Magnetic moments of TmCoP (Pnma)

The starting structure is that of LuCoSi (Pnma), with Lu replaced by Tm, and Si replaced by P.

Method
VASP relaxed the atoms and the lattice in PBE, with PBE PAW potentials (P, Co, Tm_3), a 520 eV cutoff, Gaussian smearing of 0.1 eV and 4×7×4 k-points along the computed cell's own vectors. The spins are collinear and spin–orbit coupling is left out, so no moment has an orbital part. An atom's moment is the part within a sphere round it, so the atoms' moments needn't add up to the cell's. In a test, such moments on V to Ni lay typically 0.2 to 0.4 μB from measured ordered moments. In a test, a search of spin orders like the one below ended with antiparallel spins for three in four known antiferromagnets, and with parallel ones for seven in eight ferromagnets.

Computing times, on virtual CPUs of a shared Intel Xeon server
Method | k-points | Work | Runs | Total CPU time
PBE (VASP) | 4×7×4 | 1 cell of 12 atoms, relaxed | 7 | 3.4 h
A total includes any relaxation, mostly from another method's geometry, and further runs for band edges, spin states, other properties or references, whose cells and meshes can differ.

The 4f electrons of Tm are frozen in the core, as in Tm³⁺, so no computed moment includes theirs. By Hund's rules the free ion has 7 μB, from spin and orbit together, and a crystal's field can lower that. The PBE formation energy is against the pure elements, each relaxed by the same method, and has no fitted corrections. In a test on known compounds, such values lay typically 0.05 eV per atom from measured enthalpies, and over 0.18 in one case of ten. It doesn't show whether the crystal is stable against other compounds.

Results
Net spin moment of the 12-atom cell, without the 4f electrons of Tm: PBE gives 2.34 μB
Formation energy: PBE gives −1.052 eV/atom
Volume: PBE gives 15.32 Å³ per atom

In PBE the state given has parallel spins, and no gap or one of under 0.1 eV. Its spins started with sizes of 2.5 μB on Co. The crystal was first relaxed from a start with parallel spins, and two other patterns of signs were then tried at that geometry. The first state is the one given. The nearest other had antiparallel spins that cancel, and lay 6 meV per atom of Co above it. So small a difference leaves the true order open. The relaxation kept the symmetry of the atoms and their starting spins. Any distortions of under 0.02 Å were then averaged out.

Structure
The crystal is orthorhombic (Pnma). Its 12-atom cell in POSCAR format:
TmCoP
1.0
6.5353 0 0
0 3.9025 0
0 0 7.21
P Co Tm
4 4 4
Direct
0.2882 0.25 0.396
0.7882 0.25 0.104
0.7118 0.75 0.604
0.2118 0.75 0.896
0.1508 0.25 0.0625
0.6508 0.25 0.4375
0.8492 0.75 0.9375
0.3492 0.75 0.5625
0.0083 0.25 0.6914
0.5083 0.25 0.8086
0.9917 0.75 0.3086
0.4917 0.75 0.1914

Spin moments in μB, without the 4f electrons of Tm, in the same order of atoms:
PBE: 0.03 0.03 0.03 0.03 0.58 0.58 0.58 0.58 −0.03 −0.03 −0.03 −0.03